Relaxed structures: Th3As4

In Th3As4, one Th atom in 12 was replaced by Y, Ce or Gd. All runs used one cell of 28 atoms, in which the atoms and the lattice relaxed.

Th3As4 (I-43d), relaxed in r2SCAN-L (VASP):
{"group": "I-43d", "cell": {"a": 8.909}, "sites": [["As", "16c", 0.0774, 0.4226, 0.5774], ["Th", "12b", 0, 0.25, 0.875]]}

Y substituting for Th in Th3As4 (I-43d), 1 in 12, relaxed in r2SCAN (VASP):
{"group": "P-4", "cell": {"a": 8.874, "c": 8.905}, "sites": [["As", "4h", 0.078, 0.172, 0.2963], ["As", "4h", 0.0789, 0.328, 0.9506], ["As", "4h", 0.1756, 0.5759, 0.5433], ["As", "4h", 0.3265, 0.5808, 0.2003], ["Th", "1a", 0, 0, 0], ["Th", "2g", 0, 0.5, 0.248], ["Th", "4h", 0.1266, 0.2515, 0.622], ["Th", "4h", 0.2516, 0.6234, 0.8696], ["Y", "1d", 0.5, 0.5, 0.5]]}

Y substituting for Th in Th3As4 (I-43d), 1 in 12, relaxed in PBEsol (VASP):
{"group": "P-4", "cell": {"a": 8.766, "c": 8.78}, "sites": [["As", "4h", 0.079, 0.1704, 0.2951], ["As", "4h", 0.0801, 0.3296, 0.9527], ["As", "4h", 0.1748, 0.5776, 0.5423], ["As", "4h", 0.3282, 0.5818, 0.2036], ["Th", "1a", 0, 0, 0], ["Th", "2g", 0, 0.5, 0.2486], ["Th", "4h", 0.1255, 0.2518, 0.6223], ["Th", "4h", 0.252, 0.6242, 0.8703], ["Y", "1d", 0.5, 0.5, 0.5]]}

Y substituting for Th in Th3As4 (I-43d), 1 in 12, relaxed in r2SCAN-L (VASP):
{"group": "P-4", "cell": {"a": 8.872, "c": 8.924}, "sites": [["As", "4h", 0.0776, 0.1722, 0.2965], ["As", "4h", 0.0788, 0.3277, 0.9498], ["As", "4h", 0.1761, 0.5755, 0.5433], ["As", "4h", 0.3264, 0.581, 0.1996], ["Th", "1a", 0, 0, 0], ["Th", "2g", 0, 0.5, 0.2477], ["Th", "4h", 0.1263, 0.2512, 0.6218], ["Th", "4h", 0.2512, 0.6227, 0.8693], ["Y", "1d", 0.5, 0.5, 0.5]]}
